Computed properties of Hf2TiTaO8 (C2/m)

This crystal was modelled from Hf2TiIrO8 (C2/m; itself made from IrO2 by substitution) by replacing Ir by Ta.

r2SCAN: meta-GGA DFT (VASP), gave the structure
HSE06: hybrid DFT (VASP), at the r2SCAN geometry
PBEsol: plane-wave DFT (VASP), relaxed for itself
PET-OMat-S: machine-learned potential, relaxed for itself

Computing times, on virtual CPUs of a shared AMD EPYC server
Method | k-points | One run
r2SCAN (VASP) | 6×6×6 | not given
r2SCAN (GPAW) | 6×6×6 | 9.4 min on 8 CPUs
PBEsol (VASP) | 6×6×6 | not given
MGGAC (VASP) | 6×6×6 | not given
HSE06 (VASP) | 3×3×4 | not given
PET-OMat-S | n/a | under 1 s on 1 CPU
PBEsol+DMFT (w2dynamics) | 8×6×6 | not given
One run is the wall time to compute the 12-atom cell from scratch, at fixed geometry with those k-points, plus any analysis of its bands, orbitals and charges, which differs between methods. DMFT's k-points and times are for primitive cells, which can have fewer atoms, and one run covers its bands and all the iterations of its loop.

The density of states is a broadened average over interpolated bands, and can be 20% or more from the value at the Fermi level itself. The spins were started parallel, and another order may lie lower.

{"space_group": "C2/m (No. 12)", "abc_angstrom": [9.512, 6.327, 4.759], "angles": [90, 90.77, 90], "sites": [["O", "4i", 0.6479, 0, 0.3027], ["O", "8j", 0.4039, 0.265, 0.1961], ["O", "4i", 0.1531, 0, 0.2937], ["Ti", "2b", 0, 0.5, 0], ["Hf", "4f", 0.25, 0.25, 0.5], ["Ta", "2a", 0, 0, 0]]}

Property | Method and value
Band gap (eV) | r2SCAN gives 0.61, HSE06 gives 2.28, PBEsol gives 0.00
Formation energy (eV/atom) | r2SCAN gives −3.522, PBEsol gives −3.268
Spin moment per atom (μB) | r2SCAN gives 0.08, HSE06 gives 0.08, PBEsol gives 0.08
Volume per atom (Å³) | r2SCAN gives 11.93, PBEsol gives 11.81, PET-OMat-S gives 12.13
Bulk modulus (GPa) | PET-OMat-S gives 209
Density of states within 0.4 eV of E_F (states/eV per atom) | PBEsol gives 0.32

In r2SCAN the valence edge is mainly Ti d; the conduction edge is mainly Ti d and Ta d. Dynamical mean-field theory (PBEsol+DMFT in w2dynamics; U = 4.6 eV and J = 0.57 eV on Ti d; a static U of 8 eV on O p) describes the paramagnet at 600 K. Such results depend on U and J, and a gap is typically 0.6 eV off. The paramagnet is an insulator, whose states are 87% Ti d just below the gap and 44% just above. It has a gap of about 0.9 eV and unscreened d moments of up to 1.0 μB.

At 0 K, PET-OMat-S finds no imaginary vibration in a supercell of 24 atoms.